Relaxed structures: Cd2SSe

One point defect at a time was put into Cd2SSe: Se vacancy; S-on-Se antisite. The perfect cell has 36 atoms. Its lattice was held, and the atoms relaxed.

A neutral Se vacancy in Cd2SSe (P3m1), 36-atom cell, relaxed in PBEsol (Quantum ESPRESSO):
{"group": "R3m", "cell": {"a": 12.647, "c": 20.648}, "sites": [["Cd", "3a", 0, 0, 0.1705], ["Cd", "3a", 0, 0, 0.4955], ["Cd", "3a", 0, 0, 0.8688], ["Cd", "9b", 0.1635, 0.0818, 0.6633], ["Cd", "9b", 0.2182, 0.4364, 0.6685], ["Cd", "9b", 0.2195, 0.439, 0.9953], ["Cd", "18c", 0.0023, 0.3345, 0.1678], ["S", "9b", 0.218, 0.109, 0.5399], ["S", "9b", 0.2204, 0.4407, 0.5433], ["S", "9b", 0.2213, 0.4426, 0.8721], ["Se", "3a", 0, 0, 0.0404], ["Se", "3a", 0, 0, 0.369], ["Se", "18c", 0.0184, 0.3425, 0.3729]]}
